Crystal record: InGa5Sb6 (Pmm2)

This crystal was modelled from InGa5P6 (Pmm2; itself made from GaP by substitution) by replacing P by Sb.

The geometry is from r2SCAN (our DFT code, 500 eV cutoff) under symmetry constraints. Single-point runs followed with the hybrid HSE06 (VASP).

Computing times, on virtual CPUs of a shared AMD EPYC server
Method | k-points | One run
r2SCAN (our DFT code) | 6×2×4 | 92 s on 1 CPU
LAK (VASP) | 6×2×4 | not given
TASK (VASP) | 6×2×4 | not given
B3PW91 (VASP) | 4×1×3 | not given
HSE06 (VASP) | 4×1×3 | not given
One run is the wall time to compute the 12-atom cell from scratch, at fixed geometry with those k-points, plus any analysis of its bands, orbitals and charges, which differs between methods.

Spin-orbit coupling is left out of the properties listed below, though the crystal holds Sb. For the thermal conductivity, force constants were fitted to randomly displaced supercells, with k-meshes of their own, for the phonons' Boltzmann equation with three-phonon, four-phonon and isotope scattering. The crystal is perfect, ordered and at its 0 K volume, and conduction and scattering by electrons are left out. With r2SCAN or PBEsol, half of about 90 measured crystals came within a fifth and nine in ten within a factor of 2, not counting the softest and most anharmonic, for which no value is given. Where a gap was too narrow for Born charges, long-range dipole forces are left out, which in tests changed a value by up to about 10%. A random alloy can conduct several times less than an ordered one, and tens of times less if its masses differ widely. A learned potential lacks long-range dipole forces, and is typically 10 to 25% from DFT.

The crystal is orthorhombic (Pmm2). Its primitive cell in extended XYZ format, in Å:
12
Lattice="4.3866 0 0 0 13.1812 0 0 0 6.1891" pbc="T T T"
Sb 2.193 11.015 4.673
Sb 0 8.914 1.584
Sb 2.193 6.591 4.464
Sb 0 4.267 1.584
Sb 2.193 2.166 4.673
Sb 0 0 1.576
Ga 0 11.04 0.007
Ga 2.193 8.868 3.09
Ga 2.193 4.313 3.09
Ga 0 2.141 0.007
Ga 2.193 0 3.107
In 0 6.591 6.185

Method | Band gap (eV) | Formation energy (eV/atom) | Volume per atom (Å³) | Mean lattice thermal conductivity at 300 K (W/(m K))
r2SCAN | 0.24 | −0.224 | 29.82 | 17.2
HSE06 | 0.59 | n/a | n/a | n/a

The r2SCAN gap is so narrow that the bands may be crossed or inverted. The machine-learned potential PET-OMat-S disagrees on the mean lattice thermal conductivity at 300 K, giving 10.6 W/(m K). PBEsol in our DFT code disagrees on the formation energy, giving −0.103 eV/atom.

At 0 K, r2SCAN finds no imaginary vibration at the zone centre.